Crystal record: GaB3N4 (C2/m)

GaB3N4 was built from AlB3N4 (C2/m; itself made from BN by substitution) by replacing Al by Ga.

r2SCAN+D3(BJ): meta-GGA DFT (VASP), gave the structure
rev-vdW-DF2: plane-wave DFT (VASP), relaxed for itself

Computing times, on virtual CPUs of a shared Intel Xeon server
Method | k-points | One run
r2SCAN+D3(BJ) (VASP) | 12×7×12 | 5.8 min on 16 CPUs
rev-vdW-DF2 (VASP) | 12×7×12 | 4 min on 12 CPUs
One run is the wall time to compute the 16-atom cell from scratch, at fixed geometry with those k-points, plus any analysis of its bands, orbitals and charges, which differs between methods.

A machine-learned potential finds that this structure, once disturbed, distorts and gains at least 103 meV per atom.

Monoclinic, C2/m (No. 12), with a = 27.298 Å, b = 2.616 Å, c = 4.476 Å, β = 94.3°
B 4i (0.1903, 0, 0.386), 4i (0.3101, 0, 0.112), 4i (0.0682, 0, 0.064)
N 4i (0.1908, 0, 0.054), 4i (0.3105, 0, 0.447), 4i (0.0379, 0, 0.306), 4i (0.4180, 0, 0.063)
Ga 4i (0.4460, 0, 0.436)

Ga has 3 N at 1.78 to 1.79 Å; B has 3 N at 1.41 to 1.51 Å.

Property | Method and value
Band gap (eV) | r2SCAN+D3(BJ) gives 1.91, rev-vdW-DF2 gives 1.51
Formation energy (eV/atom) | r2SCAN+D3(BJ) gives −0.821, rev-vdW-DF2 gives −0.757
Volume per atom (Å³) | r2SCAN+D3(BJ) gives 9.96, rev-vdW-DF2 gives 10.04
Harmonic-mean electron mass (m_e) | r2SCAN+D3(BJ) gives 0.691
Harmonic-mean hole mass (m_e) | r2SCAN+D3(BJ) gives 0.79

In r2SCAN+D3(BJ) the gap is indirect; the valence edge is mainly N p; the conduction edge is mainly B p. The tight-binding model GFN1-xTB has no result, as it relaxes the crystal to another structure.